Relaxed structures: ScAuAg

In ScAuAg, every Au atom was replaced by Cu, Pd or Pt. Each began in the structure of ScAuAg, and the atoms and the lattice relaxed within its symmetry.

ScAuAg (I4mm), relaxed in BEEF-vdW (VASP):
{"group": "I4mm", "cell": {"a": 3.59, "c": 8.967}, "sites": [["Ag", "2a", 0, 0, 0.6706], ["Au", "2a", 0, 0, 0.3434], ["Sc", "2a", 0, 0, 0.9997]]}

ScAuAg (I4mm), relaxed in SCAN (VASP):
{"group": "I4mm", "cell": {"a": 3.52, "c": 8.736}, "sites": [["Ag", "2a", 0, 0, 0.6716], ["Au", "2a", 0, 0, 0.3424], ["Sc", "2a", 0, 0, 0.9998]]}

ScAuAg (I4mm), relaxed in HISS (our DFT code):
{"group": "I4mm", "cell": {"a": 3.534, "c": 8.891}, "sites": [["Ag", "2a", 0, 0, 0.6716], ["Au", "2a", 0, 0, 0.3428], ["Sc", "2a", 0, 0, 0.9993]]}

ScAuAg (I4mm), relaxed in rev-vdW-DF2 (CP2K):
{"group": "I4mm", "cell": {"a": 3.537, "c": 8.808}, "sites": [["Ag", "2a", 0, 0, 0.6714], ["Au", "2a", 0, 0, 0.3426], ["Sc", "2a", 0, 0, 0.9997]]}

ScCuAg (I4mm), relaxed in PBEsol (our DFT code):
{"group": "I4mm", "cell": {"a": 3.377, "c": 8.575}, "sites": [["Ag", "2a", 0, 0, 0.6765], ["Cu", "2a", 0, 0, 0.3381], ["Sc", "2a", 0, 0, 0.9992]]}

ScCuAg (I4mm), relaxed in BEEF-vdW (VASP):
{"group": "I4mm", "cell": {"a": 3.457, "c": 8.813}, "sites": [["Ag", "2a", 0, 0, 0.6755], ["Cu", "2a", 0, 0, 0.3399], ["Sc", "2a", 0, 0, 0.9983]]}

ScCuAg (I4mm), relaxed in LDA (VASP):
{"group": "I4mm", "cell": {"a": 3.342, "c": 8.461}, "sites": [["Ag", "2a", 0, 0, 0.6765], ["Cu", "2a", 0, 0, 0.3378], ["Sc", "2a", 0, 0, 0.9994]]}

ScCuAg (I4mm), relaxed in SCAN (VASP):
{"group": "I4mm", "cell": {"a": 3.392, "c": 8.621}, "sites": [["Ag", "2a", 0, 0, 0.6758], ["Cu", "2a", 0, 0, 0.3391], ["Sc", "2a", 0, 0, 0.9989]]}

ScCuAg (I4mm), relaxed in HSE06 (our DFT code):
{"group": "I4mm", "cell": {"a": 3.43, "c": 8.722}, "sites": [["Ag", "2a", 0, 0, 0.6761], ["Cu", "2a", 0, 0, 0.3379], ["Sc", "2a", 0, 0, 0.9997]]}

ScCuAg (I4mm), relaxed in HISS (our DFT code):
{"group": "I4mm", "cell": {"a": 3.423, "c": 8.743}, "sites": [["Ag", "2a", 0, 0, 0.6763], ["Cu", "2a", 0, 0, 0.3378], ["Sc", "2a", 0, 0, 0.9996]]}

ScCuAg (I4mm), relaxed in rev-vdW-DF2 (CP2K):
{"group": "I4mm", "cell": {"a": 3.417, "c": 8.667}, "sites": [["Ag", "2a", 0, 0, 0.6755], ["Cu", "2a", 0, 0, 0.3394], ["Sc", "2a", 0, 0, 0.9987]]}

ScPdAg (I4mm), relaxed in BEEF-vdW (VASP):
{"group": "I4mm", "cell": {"a": 3.485, "c": 9.125}, "sites": [["Ag", "2a", 0, 0, 0.6717], ["Pd", "2a", 0, 0, 0.3476], ["Sc", "2a", 0, 0, 0.9944]]}

ScPdAg (I4mm), relaxed in LDA (VASP):
{"group": "I4mm", "cell": {"a": 3.382, "c": 8.714}, "sites": [["Ag", "2a", 0, 0, 0.6725], ["Pd", "2a", 0, 0, 0.3445], ["Sc", "2a", 0, 0, 0.9966]]}

ScPdAg (I4mm), relaxed in SCAN (VASP):
{"group": "I4mm", "cell": {"a": 3.43, "c": 8.904}, "sites": [["Ag", "2a", 0, 0, 0.6721], ["Pd", "2a", 0, 0, 0.3458], ["Sc", "2a", 0, 0, 0.9957]]}

ScPdAg (I4mm), relaxed in HISS (our DFT code):
{"group": "I4mm", "cell": {"a": 3.445, "c": 9.038}, "sites": [["Ag", "2a", 0, 0, 0.6721], ["Pd", "2a", 0, 0, 0.3476], ["Sc", "2a", 0, 0, 0.994]]}

ScPdAg (I4mm), relaxed in rev-vdW-DF2 (CP2K):
{"group": "I4mm", "cell": {"a": 3.446, "c": 8.943}, "sites": [["Ag", "2a", 0, 0, 0.6719], ["Pd", "2a", 0, 0, 0.3466], ["Sc", "2a", 0, 0, 0.9953]]}

ScPtAg (I4mm), relaxed in PBEsol (our DFT code):
{"group": "I4mm", "cell": {"a": 3.432, "c": 8.783}, "sites": [["Ag", "2a", 0, 0, 0.6724], ["Pt", "2a", 0, 0, 0.3474], ["Sc", "2a", 0, 0, 0.9939]]}

ScPtAg (I4mm), relaxed in BEEF-vdW (VASP):
{"group": "I4mm", "cell": {"a": 3.494, "c": 9.088}, "sites": [["Ag", "2a", 0, 0, 0.6715], ["Pt", "2a", 0, 0, 0.3509], ["Sc", "2a", 0, 0, 0.9913]]}

ScPtAg (I4mm), relaxed in LDA (VASP):
{"group": "I4mm", "cell": {"a": 3.406, "c": 8.677}, "sites": [["Ag", "2a", 0, 0, 0.6723], ["Pt", "2a", 0, 0, 0.3467], ["Sc", "2a", 0, 0, 0.9947]]}

ScPtAg (I4mm), relaxed in SCAN (VASP):
{"group": "I4mm", "cell": {"a": 3.448, "c": 8.79}, "sites": [["Ag", "2a", 0, 0, 0.6723], ["Pt", "2a", 0, 0, 0.3483], ["Sc", "2a", 0, 0, 0.9931]]}

ScPtAg (I4mm), relaxed in HSE06 (our DFT code):
{"group": "I4mm", "cell": {"a": 3.461, "c": 8.951}, "sites": [["Ag", "2a", 0, 0, 0.6723], ["Pt", "2a", 0, 0, 0.3499], ["Sc", "2a", 0, 0, 0.9915]]}

ScPtAg (I4mm), relaxed in HISS (our DFT code):
{"group": "I4mm", "cell": {"a": 3.456, "c": 8.962}, "sites": [["Ag", "2a", 0, 0, 0.6722], ["Pt", "2a", 0, 0, 0.3502], ["Sc", "2a", 0, 0, 0.9913]]}

ScPtAg (I4mm), relaxed in rev-vdW-DF2 (CP2K):
{"group": "I4mm", "cell": {"a": 3.463, "c": 8.89}, "sites": [["Ag", "2a", 0, 0, 0.6719], ["Pt", "2a", 0, 0, 0.3485], ["Sc", "2a", 0, 0, 0.9932]]}

ScPdAg (I4mm), held on the lattice of ScAuAg, relaxed in r2SCAN (our DFT code):
{"group": "I4mm", "cell": {"a": 3.54, "c": 8.803}, "sites": [["Ag", "2a", 0, 0, 0.6722], ["Pd", "2a", 0, 0, 0.3453], ["Sc", "2a", 0, 0, 0.9962]]}

ScPdAg (I4mm), held on the lattice of ScAuAg, relaxed in PBEsol (our DFT code):
{"group": "I4mm", "cell": {"a": 3.508, "c": 8.721}, "sites": [["Ag", "2a", 0, 0, 0.6724], ["Pd", "2a", 0, 0, 0.3444], ["Sc", "2a", 0, 0, 0.9969]]}

ScPdAg (I4mm), held on the lattice of ScAuAg, relaxed in BEEF-vdW (VASP):
{"group": "I4mm", "cell": {"a": 3.59, "c": 8.967}, "sites": [["Ag", "2a", 0, 0, 0.6714], ["Pd", "2a", 0, 0, 0.3469], ["Sc", "2a", 0, 0, 0.9954]]}

ScPdAg (I4mm), held on the lattice of ScAuAg, relaxed in LDA (VASP):
{"group": "I4mm", "cell": {"a": 3.476, "c": 8.622}, "sites": [["Ag", "2a", 0, 0, 0.6725], ["Pd", "2a", 0, 0, 0.344], ["Sc", "2a", 0, 0, 0.9972]]}

ScPdAg (I4mm), held on the lattice of ScAuAg, relaxed in SCAN (VASP):
{"group": "I4mm", "cell": {"a": 3.52, "c": 8.738}, "sites": [["Ag", "2a", 0, 0, 0.672], ["Pd", "2a", 0, 0, 0.3452], ["Sc", "2a", 0, 0, 0.9965]]}

ScPdAg (I4mm), held on the lattice of ScAuAg, relaxed in HSE06 (our DFT code):
{"group": "I4mm", "cell": {"a": 3.542, "c": 8.868}, "sites": [["Ag", "2a", 0, 0, 0.6719], ["Pd", "2a", 0, 0, 0.3466], ["Sc", "2a", 0, 0, 0.9952]]}

ScPdAg (I4mm), held on the lattice of ScAuAg, relaxed in HISS (our DFT code):
{"group": "I4mm", "cell": {"a": 3.534, "c": 8.892}, "sites": [["Ag", "2a", 0, 0, 0.6719], ["Pd", "2a", 0, 0, 0.3468], ["Sc", "2a", 0, 0, 0.995]]}

ScPdAg (I4mm), held on the lattice of ScAuAg, relaxed in rev-vdW-DF2 (CP2K):
{"group": "I4mm", "cell": {"a": 3.537, "c": 8.808}, "sites": [["Ag", "2a", 0, 0, 0.6718], ["Pd", "2a", 0, 0, 0.3459], ["Sc", "2a", 0, 0, 0.996]]}
